Relaxed structures: Y4ScCu5

Films of Y4ScCu5 with (110) faces were cut to different thicknesses. Each has the bulk's composition, and bare surfaces. The in-plane lattice was held at the bulk's, and all atoms relaxed.

Y4ScCu5 (P4/mmm), relaxed in PBEsol:
{"group": "P4/mmm", "cell": {"a": 3.382, "c": 16.905}, "sites": [["Cu", "1d", 0.5, 0.5, 0.5], ["Cu", "2h", 0.5, 0.5, 0.0844], ["Cu", "2h", 0.5, 0.5, 0.296], ["Sc", "1a", 0, 0, 0], ["Y", "2g", 0, 0, 0.1931], ["Y", "2g", 0, 0, 0.3978]]}

The (110) surface of Y4ScCu5 (P4/mmm), 4.8 Å film, relaxed in r2SCAN:
20
Lattice="17.0236 0 0 0 4.844 0 0 0 15.3914" pbc="T T F"
Y 3.28 2.422 6.409
Y 6.757 2.422 6.402
Y 10.267 2.422 6.402
Y 13.744 2.422 6.409
Sc 0 2.422 6.562
Cu 1.517 0 6.798
Cu 15.507 0 6.798
Cu 5.026 0 6.871
Cu 8.512 0 6.896
Cu 11.998 0 6.871
Cu 5.026 2.422 8.521
Cu 8.512 2.422 8.495
Cu 11.998 2.422 8.521
Cu 1.517 2.422 8.594
Cu 15.507 2.422 8.594
Sc 0 0 8.83
Y 3.28 0 8.982
Y 6.757 0 8.99
Y 10.267 0 8.99
Y 13.744 0 8.982

The (110) surface of Y4ScCu5 (P4/mmm), 4.8 Å film, relaxed in PBEsol:
20
Lattice="16.9049 0 0 0 4.7826 0 0 0 15.3914" pbc="T T F"
Y 3.258 2.391 6.413
Y 6.714 2.391 6.403
Y 10.191 2.391 6.403
Y 13.647 2.391 6.413
Sc 0 2.391 6.543
Cu 1.509 0 6.825
Cu 15.396 0 6.825
Cu 4.995 0 6.89
Cu 8.452 0 6.909
Cu 11.91 0 6.89
Cu 4.995 2.391 8.502
Cu 8.452 2.391 8.482
Cu 11.91 2.391 8.502
Cu 1.509 2.391 8.566
Cu 15.396 2.391 8.566
Sc 0 0 8.848
Y 3.258 0 8.979
Y 6.714 0 8.988
Y 10.191 0 8.988
Y 13.647 0 8.979

The (110) surface of Y4ScCu5 (P4/mmm), 7.2 Å film, relaxed in r2SCAN:
30
Lattice="17.0236 0 0 0 4.844 0 0 0 17.7828" pbc="T T F"
Y 3.308 2.422 6.417
Y 6.764 2.422 6.432
Y 10.259 2.422 6.432
Y 13.716 2.422 6.417
Cu 1.469 0 6.715
Cu 5.041 0 6.671
Cu 8.512 0 6.682
Cu 11.983 0 6.671
Cu 15.555 0 6.715
Sc 0 2.422 6.672
Sc 0 0 8.891
Y 3.299 0 8.891
Y 6.77 0 8.891
Y 10.253 0 8.891
Y 13.725 0 8.891
Cu 1.538 2.422 8.891
Cu 5.05 2.422 8.891
Cu 8.512 2.422 8.891
Cu 11.974 2.422 8.891
Cu 15.486 2.422 8.891
Cu 1.469 0 11.068
Cu 5.041 0 11.112
Cu 8.512 0 11.101
Cu 11.983 0 11.112
Cu 15.555 0 11.068
Sc 0 2.422 11.111
Y 3.308 2.422 11.366
Y 6.764 2.422 11.351
Y 10.259 2.422 11.351
Y 13.716 2.422 11.366

The (110) surface of Y4ScCu5 (P4/mmm), 7.2 Å film, relaxed in PBEsol:
30
Lattice="16.9049 0 0 0 4.7826 0 0 0 17.7828" pbc="T T F"
Y 3.286 2.391 6.44
Y 13.619 2.391 6.44
Y 6.719 2.391 6.451
Y 10.185 2.391 6.451
Cu 1.469 0 6.741
Cu 5.006 0 6.7
Cu 8.452 0 6.714
Cu 11.899 0 6.7
Cu 15.436 0 6.741
Sc 0 2.391 6.674
Sc 0 0 8.891
Y 3.277 0 8.891
Y 6.724 0 8.891
Y 10.181 0 8.891
Y 13.628 0 8.891
Cu 1.523 2.391 8.891
Cu 5.012 2.391 8.891
Cu 8.452 2.391 8.891
Cu 11.893 2.391 8.891
Cu 15.382 2.391 8.891
Cu 1.469 0 11.042
Cu 15.436 0 11.042
Cu 5.006 0 11.083
Cu 8.452 0 11.069
Cu 11.899 0 11.083
Sc 0 2.391 11.109
Y 3.286 2.391 11.343
Y 6.719 2.391 11.332
Y 10.185 2.391 11.332
Y 13.619 2.391 11.343

The (110) surface of Y4ScCu5 (P4/mmm), 9.6 Å film, relaxed in r2SCAN:
40
Lattice="17.0236 0 0 0 4.844 0 0 0 20.1742" pbc="T T F"
Y 6.759 2.422 6.312
Y 10.265 2.422 6.312
Y 3.279 2.422 6.354
Y 13.744 2.422 6.354
Sc 0 2.422 6.622
Cu 5.05 0 6.7
Cu 8.512 0 6.717
Cu 11.974 0 6.7
Cu 1.42 0 6.798
Cu 15.604 0 6.798
Cu 8.512 2.422 8.545
Cu 5.063 2.422 8.576
Cu 11.96 2.422 8.576
Cu 1.53 2.422 8.716
Cu 15.494 2.422 8.716
Y 3.319 0 8.906
Y 6.782 0 8.918
Y 10.242 0 8.918
Y 13.705 0 8.906
Sc 0 0 9.026
Sc 0 2.422 11.148
Y 3.319 2.422 11.268
Y 6.782 2.422 11.256
Y 10.242 2.422 11.256
Y 13.705 2.422 11.268
Cu 1.53 0 11.458
Cu 15.494 0 11.458
Cu 5.063 0 11.599
Cu 8.512 0 11.629
Cu 11.96 0 11.599
Cu 1.42 2.422 13.376
Cu 15.604 2.422 13.376
Cu 5.05 2.422 13.474
Cu 8.512 2.422 13.458
Cu 11.974 2.422 13.474
Sc 0 0 13.552
Y 3.279 0 13.82
Y 13.744 0 13.82
Y 6.759 0 13.862
Y 10.265 0 13.862

The (110) surface of Y4ScCu5 (P4/mmm), 9.6 Å film, relaxed in PBEsol:
40
Lattice="16.9049 0 0 0 4.7826 0 0 0 20.1742" pbc="T T F"
Y 6.715 2.391 6.348
Y 10.19 2.391 6.348
Y 3.258 2.391 6.394
Y 13.646 2.391 6.394
Sc 0 2.391 6.628
Cu 1.426 0 6.843
Cu 5.016 0 6.751
Cu 8.452 0 6.761
Cu 11.889 0 6.751
Cu 15.479 0 6.843
Cu 5.029 2.391 8.591
Cu 8.452 2.391 8.563
Cu 11.876 2.391 8.591
Cu 1.52 2.391 8.718
Cu 15.385 2.391 8.718
Y 3.3 0 8.931
Y 6.738 0 8.941
Y 10.167 0 8.941
Y 13.605 0 8.931
Sc 0 0 9.038
Sc 0 2.391 11.136
Y 3.3 2.391 11.243
Y 6.738 2.391 11.233
Y 10.167 2.391 11.233
Y 13.605 2.391 11.243
Cu 1.52 0 11.457
Cu 15.385 0 11.457
Cu 5.029 0 11.583
Cu 8.452 0 11.611
Cu 11.876 0 11.583
Cu 1.426 2.391 13.331
Cu 15.479 2.391 13.331
Cu 5.016 2.391 13.424
Cu 8.452 2.391 13.413
Cu 11.889 2.391 13.424
Sc 0 0 13.546
Y 3.258 0 13.78
Y 6.715 0 13.827
Y 10.19 0 13.827
Y 13.646 0 13.78
